Computed properties of Ta2WZrSe8 (P3m1)

This crystal was derived from Ta2WMoSe8 (P3m1; itself made from WSe2 by substitution) by replacing Mo by Zr.

Method
Our DFT code relaxed the cell in r2SCAN+rVV10, with our DFT code's soft PAW datasets, plane waves to 500 eV, Gaussian smearing of 0.1 eV. That geometry also served for the hybrid HSE06 (our DFT code). A copy was also relaxed with rVV10 (our DFT code).

Computing times, on virtual CPUs of a shared AMD EPYC server
Method | k-points | One run
r2SCAN+rVV10 (our DFT code) | 11×11×1 | 1.7 min on 1 CPU
rVV10 (our DFT code) | 11×11×1 | 60 s on 1 CPU
rSCAN (GPAW) | 11×11×1 | not given
v2-sregTM (VASP) | 11×11×1 | not given
HSE06 (our DFT code) | 10×10×1 | 96 s on 6 CPUs
One run is the wall time to compute the 12-atom cell from scratch, at fixed geometry with those k-points, plus any analysis of its bands, orbitals and charges, which differs between methods.

HSE06 tends to make a metal's bands too wide and its moments too large, so a GGA is often nearer to measurement. The density of states is a broadened average over interpolated bands, and can be 20% or more from the value at the Fermi level itself.

Structure
The crystal is trigonal (P3m1). Its primitive cell in extended XYZ format, in Å:
12
Lattice="3.4694 0 0 -1.7347 3.0046 0 0 0 26.111" pbc="T T T"
Se 0 2.003 11.482
Se 1.735 1.002 4.981
Se 0 2.003 8.172
Se 1.735 1.002 1.504
Se 0 2.003 24.415
Se 1.735 1.002 18
Se 0 2.003 21.199
Se 1.735 1.002 14.69
Zr 0 2.003 3.246
Ta 1.735 1.002 9.826
Ta 0 2.003 16.344
W 1.735 1.002 22.807

Properties
Property | r2SCAN+rVV10 | HSE06 | rVV10
Formation energy (eV/atom) | −0.922 | n/a | −0.733
Volume per atom (Å³) | 22.68 | n/a | 23.33
Bulk modulus (GPa) | n/a | n/a | 45
Density of states within 0.4 eV of E_F (states/eV per atom) | 0.42 | 0.34 | 0.49
Shear modulus (GPa) | n/a | n/a | 20
Highest phonon at Γ (cm⁻¹) | 296 | n/a | 272

It has no band gap in r2SCAN+rVV10, and the states at the Fermi level are mainly Ta d and Se p. It has none in HSE06 either.

Stability
At 0 K, r2SCAN+rVV10 finds no imaginary vibration at the zone centre.